Computed properties of CoCuTe3 (C2/m)

The starting structure is that of Pt2Te3 (C2/m), with Pt replaced by equal parts of Co and Cu in one ordered arrangement.

Method
The geometry is from rev-vdW-DF2 (VASP, 500 eV cutoff) under symmetry constraints.

Computing times, on virtual CPUs of a shared server
Method | k-points | One run
rev-vdW-DF2 (VASP) | 10×10×2 | 6.3 min on 16 CPUs
One run is the wall time to compute the 10-atom cell from scratch, at fixed geometry with those k-points, plus any analysis of its bands, orbitals and charges, which differs between methods.

The relaxed crystal lies within 0.1 Å of the higher symmetry R-3m. In a test of crystals so near a higher symmetry, about one in twenty had stopped over 1 meV per atom short of its minimum. The density of states is a broadened average over interpolated bands, and can be 20% or more from the value at the Fermi level itself. The spins were started parallel, and another order may lie lower.

Properties
Property | rev-vdW-DF2
Formation energy (eV/atom) | 0.011
Spin moment per atom (μB) | 0.11
Volume per atom (Å³) | 22.02
Density of states at E_F (states/eV per atom) | 0.80

It has no band gap in rev-vdW-DF2, and the states at the Fermi level are mainly Co d and Te p.

Structure
The crystal is monoclinic (C2/m). Its primitive cell in POSCAR format:
CoCuTe3
1.0
1.9335 -3.357 0.0003
3.874 0 0.0003
-1.9615 1.1339 16.9304
Co Cu Te
2 2 6
Direct
0.3403 0.3403 0.0214
0.6597 0.6597 0.9786
0.553 0.553 0.6583
0.447 0.447 0.3417
0.2471 0.2471 0.7398
0.9677 0.9677 0.9029
0.8556 0.8556 0.5668
0.7529 0.7529 0.2602
0.0323 0.0323 0.0971
0.1444 0.1444 0.4332